Relaxed structures from a DFT study of Mo on Al's site in Al2O3 (R-3c); neutral

They can include metastable forms, forms that only their symmetry keeps from distorting, and reference structures, such as a clean host or a free molecule. Many lattices were held, and may come from another functional.

A supercell with the defect (31 Al, 1 Mo and 48 O atoms, net moment 3 μB), relaxed in r2SCAN:
80
Lattice="-4.7539 -8.2341 0 -9.5079 0 0 -4.7539 -2.7447 -8.6536" pbc="T T T"
Al -14.262 -8.234 -8.414
Al -9.515 -8.2 -8.434
Al -11.851 -4.128 -8.435
Al -7.156 -4.14 -8.434
O -13.379 -9.592 -7.566
O -8.495 -9.462 -7.624
O -15.879 -8.318 -7.566
O -11.155 -8.35 -7.568
O -13.528 -6.79 -7.567
O -8.775 -6.733 -7.579
O -10.953 -5.502 -7.58
O -6.205 -5.485 -7.568
O -13.455 -4.381 -7.623
O -8.795 -4.231 -7.579
O -11.163 -2.629 -7.568
O -6.574 -2.624 -7.624
Al -11.878 -6.862 -6.732
Al -7.133 -6.856 -6.732
Al -9.512 -2.75 -6.732
Mo -4.753 -2.745 -6.736
Al -16.598 -9.573 -6.252
Al -11.934 -9.588 -6.253
Al -14.253 -5.542 -6.252
Al -9.508 -5.489 -6.254
O -14.974 -9.716 -5.399
O -12.624 -8.112 -5.399
O -7.862 -8.119 -5.404
O -15.188 -6.877 -5.399
O -10.43 -6.856 -5.408
O -12.607 -5.602 -5.403
O -7.863 -5.606 -5.408
O -10.231 -4.009 -5.409
O -8.054 -2.749 -5.403
O -10.312 -9.665 -5.33
O -5.491 -4.099 -5.331
O -12.721 -2.706 -5.331
Al -14.262 -8.234 -4.553
Al -9.509 -8.21 -4.551
Al -11.863 -4.128 -4.551
Al -7.151 -4.13 -4.551
Al -11.889 -6.861 -4.085
Al -7.129 -6.865 -4.085
Al -9.505 -2.741 -4.085
Al -4.754 -2.744 -4.043
O -8.59 -4.122 -3.25
O -10.972 -8.22 -3.224
O -6.209 -8.235 -3.24
O -13.535 -6.973 -3.24
O -8.783 -6.967 -3.25
O -11.151 -5.376 -3.25
O -6.411 -5.391 -3.224
O -3.825 -4.113 -3.239
O -11.139 -2.855 -3.224
O -6.403 -2.864 -3.238
O -8.78 -1.258 -3.24
O -4.032 -1.255 -3.239
Al -9.508 -5.489 -2.405
Al -4.747 -5.491 -2.408
Al -7.136 -1.378 -2.408
Al -2.378 -1.365 -2.407
Al -14.262 -8.234 -1.909
Al -9.518 -8.232 -1.926
Al -11.878 -4.109 -1.926
Al -7.127 -4.127 -1.926
O -12.614 -8.348 -1.069
O -7.877 -8.348 -1.112
O -5.481 -6.752 -1.069
O -10.237 -6.747 -1.086
O -12.797 -5.473 -1.112
O -8.055 -5.492 -1.086
O -10.232 -4.232 -1.086
O -5.479 -4.227 -1.084
O -7.849 -2.649 -1.113
O -3.109 -2.633 -1.084
O -10.428 -1.371 -1.069
O -5.674 -1.376 -1.084
Al -7.155 -6.867 -0.256
Al -11.877 -6.838 -0.256
Al -9.491 -2.764 -0.256
Al -4.754 -2.745 -0.238

A supercell with the defect (63 Al, 1 Mo and 96 O atoms, net moment 3 μB), relaxed in r2SCAN:
160
Lattice="9.5079 -5.4894 -4.3268 0 10.9788 -4.3268 9.5079 5.4894 4.3268" pbc="T T T"
Mo 9.508 5.489 -6.734
Al 9.515 2.694 -6.254
Al 7.083 6.881 -6.254
Al 11.925 6.894 -6.254
O 8.581 1.355 -5.407
O 11.164 2.633 -5.407
O 6.206 5.483 -5.407
O 13.552 6.754 -5.407
O 6.39 8.359 -5.407
O 11.153 8.351 -5.407
O 8.771 4.137 -5.327
O 11.047 5.527 -5.327
O 8.705 6.803 -5.327
Al 9.512 0.005 -4.565
Al 4.756 8.228 -4.565
Al 14.255 8.236 -4.565
Al 7.109 4.102 -4.545
Al 11.908 4.106 -4.545
Al 9.506 8.26 -4.545
Al 9.498 -2.708 -4.11
Al 7.128 1.367 -4.083
Al 11.885 1.371 -4.091
Al 4.753 5.49 -4.091
Al 14.267 5.49 -4.083
Al 2.414 9.597 -4.11
Al 7.127 9.611 -4.083
Al 11.885 9.607 -4.091
Al 16.612 9.579 -4.11
Al 9.508 5.489 -4.033
O 10.524 -3.971 -3.298
O 10.235 -1.24 -3.252
O 12.805 0.003 -3.25
O 3.108 5.376 -3.25
O 3.316 8.224 -3.252
O 0.806 9.34 -3.298
O 14.972 9.484 -3.252
O 12.61 11.088 -3.25
O 17.193 11.1 -3.298
O 7.856 -2.857 -3.241
O 5.481 -1.256 -3.247
O 8.05 0 -3.243
O 5.48 1.262 -3.245
O 10.234 1.27 -3.248
O 7.846 2.844 -3.224
O 12.614 2.853 -3.244
O 5.671 4.117 -3.244
O 10.436 4.117 -3.226
O 15.183 4.115 -3.245
O 7.856 5.372 -3.226
O 12.63 5.373 -3.224
O 5.491 6.97 -3.248
O 10.232 6.979 -3.226
O 14.991 6.972 -3.243
O 12.798 8.228 -3.248
O 17.562 8.232 -3.241
O 8.047 8.251 -3.224
O 5.482 9.496 -3.243
O 10.238 9.498 -3.244
O 3.105 11.093 -3.241
O 7.86 11.092 -3.245
Al 7.13 -1.368 -2.402
Al 11.884 -1.366 -2.411
Al 4.753 2.746 -2.405
Al 9.504 2.744 -2.398
Al 14.261 2.743 -2.405
Al 2.383 6.859 -2.411
Al 7.132 6.865 -2.398
Al 11.887 6.859 -2.398
Al 16.635 6.859 -2.402
Al 4.758 10.977 -2.402
Al 9.509 10.979 -2.405
Al 14.256 10.975 -2.411
Al 4.755 0.001 -1.927
Al 9.507 0.005 -1.925
Al 14.252 0.001 -1.936
Al 2.382 4.125 -1.936
Al 7.131 4.116 -1.911
Al 11.885 4.118 -1.911
Al 16.637 4.118 -1.927
Al 4.758 8.233 -1.925
Al 9.507 8.234 -1.911
Al 14.258 8.231 -1.925
Al 7.131 12.349 -1.927
Al 11.889 12.342 -1.936
O 3.839 -1.374 -1.085
O 8.585 -1.363 -1.078
O 13.337 -1.37 -1.082
O 1.651 -0.11 -1.072
O 6.401 -0.107 -1.082
O 11.155 -0.109 -1.087
O 15.891 -0.114 -1.114
O 4.032 1.486 -1.087
O 8.78 1.484 -1.079
O 13.528 1.485 -1.092
O 18.286 1.485 -1.072
O 6.211 2.745 -1.078
O 10.962 2.745 -1.079
O 15.713 2.749 -1.087
O 1.463 2.763 -1.114
O 4.03 4.01 -1.092
O 8.78 4.006 -1.074
O 13.533 4.007 -1.078
O 18.286 4.012 -1.085
O 1.653 5.603 -1.082
O 6.404 5.602 -1.079
O 11.156 5.6 -1.074
O 15.907 5.597 -1.082
O 3.836 6.861 -1.087
O 8.587 6.861 -1.074
O 13.34 6.862 -1.079
O 6.403 8.122 -1.079
O 11.157 8.121 -1.079
O 15.903 8.116 -1.078
O 4.035 9.715 -1.078
O 8.779 9.716 -1.078
O 13.532 9.715 -1.087
O 6.214 10.977 -1.082
O 10.965 10.973 -1.092
O 8.779 12.233 -1.087
O 13.533 12.235 -1.082
O 6.398 13.831 -1.085
O 11.169 13.819 -1.114
O 8.587 15.094 -1.072
Al 2.39 1.399 -0.258
Al 16.609 1.37 -0.259
Al 9.525 13.699 -0.259
Al 7.133 1.371 -0.24
Al 11.883 1.372 -0.246
Al 4.754 5.491 -0.246
Al 9.508 5.489 -0.231
Al 14.261 5.492 -0.24
Al 7.129 9.605 -0.24
Al 11.886 9.605 -0.246
Al 9.508 2.744 0.243
Al 4.771 2.751 0.237
Al 14.247 2.756 0.237
Al 7.13 6.862 0.243
Al 11.885 6.862 0.243
Al 9.505 10.961 0.237
O 5.68 1.37 1.08
O 10.426 1.367 1.074
O 15.138 1.398 1.086
O 7.859 2.636 1.084
O 12.606 2.635 1.07
O 3.15 2.659 1.086
O 5.486 4.233 1.07
O 10.232 4.228 1.085
O 8.054 5.493 1.085
O 12.803 5.488 1.084
O 10.238 6.747 1.085
O 5.479 6.755 1.074
O 7.861 8.343 1.084
O 12.619 8.346 1.074
O 10.431 9.6 1.07
O 7.854 10.864 1.08
O 10.235 12.411 1.086
Al 7.127 4.124 1.915
Al 11.88 4.111 1.915
Al 9.515 8.233 1.915
Al 9.508 5.489 2.414

A supercell with the defect (31 Al, 1 Mo and 48 O atoms, net moment 3 μB), relaxed in HSE06:
80
Lattice="-4.7509 -8.2288 0 -9.5018 0 0 -4.7509 -2.7429 -8.6486" pbc="T T T"
Al -14.253 -8.229 -8.408
Al -9.509 -8.196 -8.429
Al -11.846 -4.125 -8.429
Al -7.152 -4.136 -8.429
O -13.369 -9.587 -7.563
O -8.494 -9.464 -7.621
O -15.871 -8.314 -7.563
O -11.149 -8.344 -7.565
O -13.52 -6.784 -7.564
O -8.77 -6.729 -7.576
O -10.946 -5.498 -7.576
O -6.202 -5.482 -7.565
O -13.451 -4.371 -7.62
O -8.79 -4.228 -7.575
O -11.156 -2.628 -7.565
O -6.562 -2.622 -7.621
Al -11.871 -6.858 -6.731
Al -7.13 -6.852 -6.731
Al -9.506 -2.748 -6.731
Mo -4.751 -2.744 -6.725
Al -9.502 -5.486 -6.25
Al -16.588 -9.567 -6.25
Al -11.927 -9.582 -6.25
Al -14.245 -5.538 -6.25
O -14.965 -9.71 -5.397
O -12.616 -8.107 -5.398
O -7.858 -8.115 -5.402
O -15.179 -6.872 -5.397
O -10.424 -6.852 -5.406
O -12.6 -5.598 -5.402
O -7.858 -5.603 -5.406
O -10.225 -4.006 -5.407
O -8.049 -2.748 -5.402
O -10.302 -9.661 -5.332
O -5.487 -4.092 -5.333
O -12.717 -2.706 -5.332
Al -14.253 -8.229 -4.552
Al -9.504 -8.206 -4.551
Al -11.857 -4.125 -4.551
Al -7.146 -4.128 -4.551
Al -11.881 -6.857 -4.083
Al -7.126 -6.861 -4.083
Al -9.5 -2.74 -4.083
Al -4.751 -2.743 -4.037
O -10.965 -8.215 -3.224
O -6.205 -8.229 -3.24
O -13.526 -6.969 -3.239
O -8.778 -6.964 -3.249
O -11.145 -5.372 -3.249
O -6.407 -5.387 -3.224
O -8.584 -4.12 -3.25
O -3.824 -4.111 -3.238
O -11.134 -2.853 -3.223
O -6.4 -2.862 -3.237
O -8.775 -1.257 -3.24
O -4.03 -1.254 -3.238
Al -9.502 -5.486 -2.405
Al -4.744 -5.488 -2.408
Al -7.132 -1.376 -2.408
Al -2.377 -1.364 -2.408
Al -14.253 -8.229 -1.909
Al -9.513 -8.227 -1.925
Al -11.871 -4.107 -1.925
Al -7.124 -4.125 -1.925
O -12.606 -8.343 -1.07
O -7.872 -8.343 -1.112
O -10.231 -6.743 -1.087
O -5.478 -6.748 -1.071
O -12.79 -5.47 -1.112
O -8.05 -5.489 -1.086
O -10.225 -4.229 -1.086
O -5.476 -4.225 -1.084
O -7.845 -2.648 -1.113
O -3.107 -2.632 -1.084
O -10.423 -1.37 -1.07
O -5.671 -1.375 -1.084
Al -7.15 -6.864 -0.257
Al -11.872 -6.835 -0.257
Al -9.485 -2.76 -0.257
Al -4.751 -2.743 -0.24

A supercell with the defect (31 Al, 1 Mo and 48 O atoms, net moment 3 μB), relaxed in PBEsol:
80
Lattice="-4.7727 -8.2666 0 -9.5455 0 0 -4.7727 -2.7555 -8.6721" pbc="T T T"
Al -14.319 -8.267 -8.43
Al -9.555 -8.236 -8.448
Al -7.181 -4.155 -8.448
Al -11.902 -4.141 -8.449
O -13.426 -9.631 -7.585
O -8.535 -9.512 -7.636
O -15.946 -8.355 -7.585
O -11.202 -8.383 -7.586
O -13.584 -6.811 -7.586
O -8.812 -6.76 -7.596
O -10.996 -5.522 -7.596
O -6.229 -5.509 -7.587
O -13.516 -4.387 -7.635
O -8.829 -4.249 -7.595
O -11.207 -2.637 -7.587
O -6.587 -2.632 -7.636
Al -11.927 -6.889 -6.751
Al -7.162 -6.885 -6.751
Al -9.548 -2.76 -6.751
Mo -4.773 -2.757 -6.742
Al -16.669 -9.615 -6.266
Al -11.976 -9.627 -6.266
Al -14.311 -5.558 -6.266
Al -9.546 -5.511 -6.266
O -15.034 -9.757 -5.413
O -7.893 -8.151 -5.417
O -12.672 -8.143 -5.413
O -15.25 -6.903 -5.413
O -10.474 -6.883 -5.421
O -12.658 -5.626 -5.417
O -7.893 -5.63 -5.421
O -10.271 -4.023 -5.422
O -8.087 -2.76 -5.417
O -10.347 -9.707 -5.347
O -5.513 -4.108 -5.348
O -12.778 -2.72 -5.348
Al -14.319 -8.267 -4.568
Al -9.546 -8.243 -4.566
Al -11.911 -4.146 -4.565
Al -7.18 -4.146 -4.565
Al -11.936 -6.889 -4.092
Al -7.157 -6.892 -4.092
Al -9.544 -2.752 -4.093
Al -4.773 -2.755 -4.052
O -8.818 -6.997 -3.257
O -11.198 -5.396 -3.257
O -8.623 -4.138 -3.258
O -11.013 -8.253 -3.234
O -6.232 -8.267 -3.249
O -13.589 -7.002 -3.248
O -6.438 -5.409 -3.234
O -3.84 -4.131 -3.248
O -11.186 -2.869 -3.233
O -6.43 -2.876 -3.247
O -8.817 -1.261 -3.248
O -4.048 -1.258 -3.248
Al -9.546 -5.511 -2.414
Al -4.767 -5.513 -2.417
Al -7.164 -1.382 -2.417
Al -2.387 -1.372 -2.417
Al -14.319 -8.267 -1.91
Al -9.555 -8.265 -1.928
Al -11.926 -4.127 -1.928
Al -7.157 -4.142 -1.928
O -12.662 -8.382 -1.073
O -7.905 -8.383 -1.113
O -10.276 -6.773 -1.09
O -5.503 -6.777 -1.074
O -12.852 -5.497 -1.113
O -8.09 -5.513 -1.09
O -10.272 -4.251 -1.09
O -5.501 -4.246 -1.088
O -7.881 -2.656 -1.114
O -3.12 -2.643 -1.088
O -10.472 -1.378 -1.073
O -5.698 -1.381 -1.088
Al -11.925 -6.867 -0.259
Al -7.182 -6.893 -0.26
Al -9.531 -2.774 -0.259
Al -4.773 -2.756 -0.244
